Relaxed structures: AgInTe2

The crystal structure of AgInTe2 was changed from I-42d to R3m or P-4m2. The composition was held, and the atoms and the lattice relaxed within each structure's symmetry.

AgInTe2 (R3m), relaxed in LDA (GPAW):
{"group": "R3m", "cell": {"a": 4.5, "c": 21.683}, "sites": [["Ag", "3a", 0, 0, 0.9989], ["In", "3a", 0, 0, 0.4821], ["Te", "3a", 0, 0, 0.3576], ["Te", "3a", 0, 0, 0.8708]]}

AgInTe2 (P-4m2), relaxed in LDA (GPAW):
{"group": "P-4m2", "cell": {"a": 4.467, "c": 6.335}, "sites": [["Ag", "1a", 0, 0, 0], ["In", "1c", 0.5, 0.5, 0.5], ["Te", "2g", 0, 0.5, 0.237]]}
